Computed properties of Ta2TiVO8 (Imm2)

The starting structure is that of TiTaO4 (I4_1md), with half of the Ti replaced by V in one ordered arrangement.

How was it computed?
Structure relaxed by PBE in the program VASP. Also run on that structure: revTPSS (VASP). Relaxed separately: the machine-learned potential PET-OMat-S.

Computing times, on virtual CPUs of a shared server
Method | k-points | One run
PBE (VASP) | 6×6×6 | 2.3 min on 8 CPUs
revTPSS (VASP) | 6×6×6 | 6.7 min on 12 CPUs
PET-OMat-S | n/a | under 1 s on 1 CPU
One run is the wall time to compute the 12-atom cell from scratch, at fixed geometry with those k-points, plus any analysis of its bands, orbitals and charges, which differs between methods.

The density of states is a broadened average over interpolated bands, and can be 20% or more from the value at the Fermi level itself. PBE often misses the gap of magnetic compounds like this one. The spins were started parallel, and another order may lie lower.

Where are the atoms?
The crystal is orthorhombic, Imm2 (No. 44), with a = 6.716 Å, b = 6.721 Å, c = 6.062 Å. Its sites are O 4c (0.198, 0, 0.753), 4c (0.198, 0, 0.249), 4d (0, 0.298, 0.508), 4d (0, 0.301, 0.994); Ti 2a (0, 0, 0.505); V 2b (0, 1/2, 0.252); Ta 2b (1/2, 0, 0.242), 2a (0, 0, 0.992).

What does the calculation predict?
Property | Method and value
Formation energy (eV/atom) | PBE gives −2.760
Spin moment per atom (μB) | PBE gives 0.25, revTPSS gives 0.25
Volume per atom (Å³) | PBE gives 11.40, PET-OMat-S gives 11.63
Bulk modulus (GPa) | PET-OMat-S gives 194
Density of states within 0.4 eV of E_F (states/eV per atom) | PBE gives 0.40, revTPSS gives 0.34

It has no band gap in PBE, and the states at the Fermi level are mainly V d and Ti d.

What is known of its stability?
At 0 K, PET-OMat-S finds no imaginary vibration at the zone centre.